Mo2Ru5Co (Amm2)

The starting structure is that of MoRu3 (P6_3/mmc), with 1/6 of the Ru replaced by Co in one ordered arrangement.

How was it computed?
The geometry is from PBE (VASP, 450 eV cutoff) under symmetry constraints. Values from the machine-learned potential MACE-MPA-0 and LAK (VASP) follow a separate relaxation.

Computing times, on virtual CPUs of a shared server
Method | k-points | One run
PBE (VASP) | 9×9×9 | 3.5 min on 4 CPUs
LAK (VASP) | 9×9×9 | 3.5 min on 16 CPUs
MACE-MPA-0 | n/a | 1 s on 1 CPU
One run is the wall time to compute the 8-atom cell from scratch, at fixed geometry with those k-points, plus any analysis of its bands, orbitals and charges, which differs between methods.

The density of states is a broadened average over interpolated bands, and can be 20% or more from the value at the Fermi level itself. The properties listed below are for a state with no moment on Co.

Where are the atoms?
data_Mo2Ru5Co
_symmetry_space_group_name_H-M 'Amm2'
_symmetry_Int_Tables_number 38
_cell_length_a 4.307
_cell_length_b 5.447
_cell_length_c 9.425
_cell_angle_alpha 90
_cell_angle_beta 90
_cell_angle_gamma 90
loop_
_atom_site_label
_atom_site_fract_x
_atom_site_fract_y
_atom_site_fract_z
Co1 0 0 0.1656
Mo1 0.5 0 0.3286
Mo2 0 0 0.6651
Ru1 0 0.2474 0.4183
Ru2 0.5 0.2431 0.0852
Ru3 0.5 0 0.8336

What is known of its stability?
At 0 K, MACE-MPA-0 finds no imaginary vibration in a supercell of 64 atoms.

What does the calculation predict?
Property | Method and value
Formation energy (eV/atom) | PBE gives −0.051, MACE-MPA-0 gives −0.028
Volume per atom (Å³) | PBE gives 13.82, MACE-MPA-0 gives 13.98, LAK gives 14.12
Bulk modulus (GPa) | MACE-MPA-0 gives 285
Density of states at E_F (states/eV per atom) | PBE gives 0.89, LAK gives 0.78

It has no band gap in PBE.